Orthorhombic Ta3SbO8F4 from first principles

This crystal was modelled from TaO2F (P42/mmc) by replacing 25% of the Ta by Sb in an ordered pattern.

PBEsol: plane-wave DFT (Quantum ESPRESSO), gave the structure
SevenNet-0: machine-learned potential, relaxed for itself

Computing times, on virtual CPUs of a shared server
Method | k-points | One run
PBEsol (Quantum ESPRESSO) | 6×6×6 | 2.2 min on 16 CPUs
SevenNet-0 | n/a | under 1 s on 1 CPU
One run is the wall time to compute the 16-atom cell from scratch, at fixed geometry with those k-points, plus any analysis of its bands, orbitals and charges, which differs between methods.

A machine-learned potential finds that this structure, once disturbed, distorts and gains at least 11 meV per atom.

The crystal is orthorhombic (Fmmm). Its primitive cell in POSCAR format:
Ta3SbO8F4
1.0
-3.9554 0 -3.9349
3.9554 0 -3.9349
0 -7.6815 3.9349
O F Sb Ta
8 4 1 3
Direct
0.1241 0.1241 0.2483
0.6261 0.6261 0.2522
0.3739 0.3739 0.7478
0.8759 0.8759 0.7517
0.7473 0.7473 0
0.2527 0.2527 0
0.5 0 0.5
0 0.5 0.5
0.2511 0.7489 0
0.7489 0.2511 0
0 0 0.5
0.5 0.5 0.5
0 0 0
0.5 0.5 0
0.2497 0.2497 0.4994
0.7503 0.7503 0.5006

Ta has 2 F at 1.97 and 4 O at 1.91 to 1.98 Å; Sb has 2 F at 1.99 and 4 O at 1.91 to 1.99 Å.

Formation energy (eV/atom): PBEsol gives −2.551, SevenNet-0 gives −2.548
Volume per atom (Å³): PBEsol gives 14.94, SevenNet-0 gives 15.23

At 0 K, SevenNet-0 finds it unstable, with imaginary vibration at the zone centre (down to 189i cm⁻¹).